Relaxed structures: PtGeSb2Te5

One point defect at a time was put into PtGeSb2Te5: Ge vacancy; Sb vacancy (site 2 of 2). The perfect cell has 36 atoms. Its lattice was held, and the atoms relaxed.

A neutral Ge vacancy in PtGeSb2Te5 (P3m1), 36-atom cell, relaxed in rev-vdW-DF2 (VASP):
{"group": "P3m1", "cell": {"a": 8.321, "c": 16.909}, "sites": [["Ge", "3d", 0.5017, 0.0035, 0.1001], ["Pt", "1b", "1/3", "2/3", 0.9014], ["Pt", "3d", 0.3302, 0.1651, 0.9022], ["Sb", "1c", "2/3", "1/3", 0.2972], ["Sb", "1c", "2/3", "1/3", 0.6876], ["Sb", "3d", 0.1655, 0.331, 0.3219], ["Sb", "3d", 0.1673, 0.3346, 0.6883], ["Te", "1a", 0, 0, 0.4323], ["Te", "1a", 0, 0, 0.82], ["Te", "1b", "1/3", "2/3", 0.1934], ["Te", "1b", "1/3", "2/3", 0.5814], ["Te", "1c", "2/3", "1/3", 0.982], ["Te", "3d", 0.1689, 0.3379, 0.9819], ["Te", "3d", 0.3242, 0.1621, 0.187], ["Te", "3d", 0.333, 0.1665, 0.581], ["Te", "3d", 0.5005, 0.0011, 0.8201], ["Te", "3d", 0.5042, 0.0084, 0.4205]]}

A neutral Sb vacancy (site 2 of 2) in PtGeSb2Te5 (P3m1), 36-atom cell, relaxed in rev-vdW-DF2 (VASP):
{"group": "P3m1", "cell": {"a": 8.321, "c": 16.909}, "sites": [["Ge", "1b", "1/3", "2/3", 0.1051], ["Ge", "3d", 0.329, 0.1645, 0.1008], ["Pt", "1c", "2/3", "1/3", 0.8995], ["Pt", "3d", 0.1688, 0.3376, 0.8988], ["Sb", "1a", 0, 0, 0.6888], ["Sb", "3d", 0.5031, 0.0063, 0.6815], ["Sb", "3d", 0.5038, 0.0076, 0.3302], ["Te", "1a", 0, 0, 0.9785], ["Te", "1b", "1/3", "2/3", 0.4336], ["Te", "1b", "1/3", "2/3", 0.8155], ["Te", "1c", "2/3", "1/3", 0.1928], ["Te", "1c", "2/3", "1/3", 0.5725], ["Te", "3d", 0.1645, 0.329, 0.1911], ["Te", "3d", 0.1658, 0.3316, 0.5783], ["Te", "3d", 0.3118, 0.1559, 0.4209], ["Te", "3d", 0.3314, 0.1657, 0.8179], ["Te", "3d", 0.5006, 0.0011, 0.9784]]}
